Relaxed structures: Ga3P2Sb

In Ga3P2Sb, every Ga atom was replaced by Al or In. Each began in the structure of Ga3P2Sb, and the atoms and the lattice relaxed within its symmetry.

Al3P2Sb (P3m1), relaxed in PBE (VASP):
{"group": "P3m1", "cell": {"a": 4.056, "c": 9.989}, "sites": [["Al", "1a", 0, 0, 0.688], ["Al", "1b", "1/3", "2/3", 0.9996], ["Al", "1c", "2/3", "1/3", 0.3102], ["P", "1b", "1/3", "2/3", 0.7603], ["P", "1c", "2/3", "1/3", 0.0718], ["Sb", "1a", 0, 0, 0.4202]]}

Al3P2Sb (P3m1), held on the lattice of Ga3P2Sb, relaxed in PBE (VASP):
{"group": "P3m1", "cell": {"a": 4.061, "c": 9.978}, "sites": [["Al", "1a", 0, 0, 0.6881], ["Al", "1b", "1/3", "2/3", 0.9997], ["Al", "1c", "2/3", "1/3", 0.3103], ["P", "1b", "1/3", "2/3", 0.7602], ["P", "1c", "2/3", "1/3", 0.0717], ["Sb", "1a", 0, 0, 0.42]]}
